TiVSiGe (Cm)

This crystal was built from TiVGe2 (Pmm2; itself made from TiSi by substitution) by replacing 50% of the Ge by Si in an ordered pattern.

How was it computed?
Structure relaxed by PBEsol in the program VASP. Relaxed separately: the machine-learned potential PET-OMat-S.

Computing times, on virtual CPUs of a shared server
Method | k-points | One run
PBEsol (VASP) | 8×8×8 | 3.3 min on 4 CPUs
TPSS (VASP) | 8×8×8 | 3.5 min on 16 CPUs
PET-OMat-S | n/a | under 1 s on 1 CPU
One run is the wall time to compute the 8-atom cell from scratch, at fixed geometry with those k-points, plus any analysis of its bands, orbitals and charges, which differs between methods.

The density of states is a broadened average over interpolated bands, and can be 20% or more from the value at the Fermi level itself.

What does the calculation predict?
Method | Formation energy (eV/atom) | Volume per atom (Å³) | Bulk modulus (GPa) | Density of states within 0.4 eV of E_F (states/eV per atom)
PBEsol | −0.419 | 14.26 | n/a | 0.68
PET-OMat-S | −0.344 | 14.78 | 137 | n/a

It has no band gap in PBEsol, and the states at the Fermi level are mainly V d and Ti d.

What is known of its stability?
At 0 K, PET-OMat-S finds no imaginary vibration in a supercell of 64 atoms. Its PBEsol energy of mixing from TiVGe2 and TiVSi2 in the Pmm2 structure is +11 meV/atom.

Where are the atoms?
The crystal is monoclinic (Cm). Its primitive cell in JSON:
{"lattice_angstrom": [[-2.8539, 4.0584, -0.0001], [-2.8539, -4.0584, -0.0001], [2.8541, 0.0, 4.9251]], "species": ["Ti", "Ti", "V", "V", "Ge", "Ge", "Si", "Si"], "fractional": [[0.4786, 0.4856, 0.9659], [0.9856, 0.9786, 0.9659], [0.9863, 0.982, 0.4684], [0.482, 0.4863, 0.4684], [0.5692, 0.0692, 0.6303], [0.5742, 0.0742, 0.1422], [0.0593, 0.5593, 0.6204], [0.0677, 0.5677, 0.1447]]}